Relaxed structures: MgSc3O

In MgSc3O, every Sc atom was replaced by Y or Lu. Each began in the structure of MgSc3O, and the atoms and the lattice relaxed within its symmetry.

MgSc3O (Pmmm), relaxed in PBEsol (our DFT code):
{"group": "Pmmm", "cell": {"a": 3.266, "b": 4.315, "c": 6.42}, "sites": [["Mg", "1c", 0, 0, 0.5], ["O", "1e", 0, 0.5, 0], ["Sc", "1a", 0, 0, 0], ["Sc", "2t", 0.5, 0.5, 0.2355]]}

MgSc3O (Pmmm), relaxed in r2SCAN+D3(BJ) (our DFT code):
{"group": "Pmmm", "cell": {"a": 3.286, "b": 4.314, "c": 6.439}, "sites": [["Mg", "1c", 0, 0, 0.5], ["O", "1e", 0, 0.5, 0], ["Sc", "1a", 0, 0, 0], ["Sc", "2t", 0.5, 0.5, 0.2375]]}

MgSc3O (Pmmm), relaxed in rMS-RPBEl (VASP):
{"group": "Pmmm", "cell": {"a": 3.342, "b": 4.38, "c": 6.565}, "sites": [["Mg", "1c", 0, 0, 0.5], ["O", "1e", 0, 0.5, 0], ["Sc", "1a", 0, 0, 0], ["Sc", "2t", 0.5, 0.5, 0.2373]]}

MgSc3O (Pmmm), relaxed in HSE06 (our DFT code):
{"group": "Pmmm", "cell": {"a": 3.313, "b": 4.322, "c": 6.485}, "sites": [["Mg", "1c", 0, 0, 0.5], ["O", "1e", 0, 0.5, 0], ["Sc", "1a", 0, 0, 0], ["Sc", "2t", 0.5, 0.5, 0.2358]]}

MgY3O (Pmmm), relaxed in PBEsol (our DFT code):
{"group": "Pmmm", "cell": {"a": 3.511, "b": 4.674, "c": 6.833}, "sites": [["Mg", "1c", 0, 0, 0.5], ["O", "1e", 0, 0.5, 0], ["Y", "1a", 0, 0, 0], ["Y", "2t", 0.5, 0.5, 0.2421]]}

MgY3O (Pmmm), relaxed in r2SCAN+D3(BJ) (our DFT code):
{"group": "Pmmm", "cell": {"a": 3.554, "b": 4.69, "c": 6.874}, "sites": [["Mg", "1c", 0, 0, 0.5], ["O", "1e", 0, 0.5, 0], ["Y", "1a", 0, 0, 0], ["Y", "2t", 0.5, 0.5, 0.2431]]}

MgY3O (Pmmm), relaxed in rMS-RPBEl (VASP):
{"group": "Pmmm", "cell": {"a": 3.602, "b": 4.739, "c": 6.975}, "sites": [["Mg", "1c", 0, 0, 0.5], ["O", "1e", 0, 0.5, 0], ["Y", "1a", 0, 0, 0], ["Y", "2t", 0.5, 0.5, 0.2416]]}

MgY3O (Pmmm), relaxed in HSE06 (our DFT code):
{"group": "Pmmm", "cell": {"a": 3.603, "b": 4.695, "c": 6.923}, "sites": [["Mg", "1c", 0, 0, 0.5], ["O", "1e", 0, 0.5, 0], ["Y", "1a", 0, 0, 0], ["Y", "2t", 0.5, 0.5, 0.2406]]}

MgLu3O (Pmmm), relaxed in PBEsol (our DFT code):
{"group": "Pmmm", "cell": {"a": 3.409, "b": 4.552, "c": 6.647}, "sites": [["Lu", "1a", 0, 0, 0], ["Lu", "2t", 0.5, 0.5, 0.2441], ["Mg", "1c", 0, 0, 0.5], ["O", "1e", 0, 0.5, 0]]}

MgLu3O (Pmmm), relaxed in r2SCAN+D3(BJ) (our DFT code):
{"group": "Pmmm", "cell": {"a": 3.441, "b": 4.55, "c": 6.672}, "sites": [["Lu", "1a", 0, 0, 0], ["Lu", "2t", 0.5, 0.5, 0.2446], ["Mg", "1c", 0, 0, 0.5], ["O", "1e", 0, 0.5, 0]]}

MgLu3O (Pmmm), relaxed in rMS-RPBEl (VASP):
{"group": "Pmmm", "cell": {"a": 3.477, "b": 4.589, "c": 6.781}, "sites": [["Lu", "1a", 0, 0, 0], ["Lu", "2t", 0.5, 0.5, 0.2452], ["Mg", "1c", 0, 0, 0.5], ["O", "1e", 0, 0.5, 0]]}

MgLu3O (Pmmm), relaxed in HSE06 (our DFT code):
{"group": "Pmmm", "cell": {"a": 3.516, "b": 4.577, "c": 6.777}, "sites": [["Lu", "1a", 0, 0, 0], ["Lu", "2t", 0.5, 0.5, 0.2432], ["Mg", "1c", 0, 0, 0.5], ["O", "1e", 0, 0.5, 0]]}

MgLu3O (Pmmm), held on the lattice of MgSc3O, relaxed in r2SCAN (our DFT code):
{"group": "Pmmm", "cell": {"a": 3.31, "b": 4.329, "c": 6.493}, "sites": [["Lu", "1a", 0, 0, 0], ["Lu", "2t", 0.5, 0.5, 0.251], ["Mg", "1c", 0, 0, 0.5], ["O", "1e", 0, 0.5, 0]]}

MgLu3O (Pmmm), held on the lattice of MgSc3O, relaxed in PBEsol (our DFT code):
{"group": "Pmmm", "cell": {"a": 3.266, "b": 4.315, "c": 6.42}, "sites": [["Lu", "1a", 0, 0, 0], ["Lu", "2t", 0.5, 0.5, 0.2512], ["Mg", "1c", 0, 0, 0.5], ["O", "1e", 0, 0.5, 0]]}

MgLu3O (Pmmm), held on the lattice of MgSc3O, relaxed in r2SCAN+D3(BJ) (our DFT code):
{"group": "Pmmm", "cell": {"a": 3.286, "b": 4.314, "c": 6.439}, "sites": [["Lu", "1a", 0, 0, 0], ["Lu", "2t", 0.5, 0.5, 0.252], ["Mg", "1c", 0, 0, 0.5], ["O", "1e", 0, 0.5, 0]]}

MgLu3O (Pmmm), held on the lattice of MgSc3O, relaxed in rMS-RPBEl (VASP):
{"group": "Pmmm", "cell": {"a": 3.342, "b": 4.38, "c": 6.564}, "sites": [["Lu", "1a", 0, 0, 0], ["Lu", "2t", 0.5, 0.5, 0.2526], ["Mg", "1c", 0, 0, 0.5], ["O", "1e", 0, 0.5, 0]]}

MgLu3O (Pmmm), held on the lattice of MgSc3O, relaxed in HSE06 (our DFT code):
{"group": "Pmmm", "cell": {"a": 3.312, "b": 4.322, "c": 6.485}, "sites": [["Lu", "1a", 0, 0, 0], ["Lu", "2t", 0.5, 0.5, 0.2514], ["Mg", "1c", 0, 0, 0.5], ["O", "1e", 0, 0.5, 0]]}
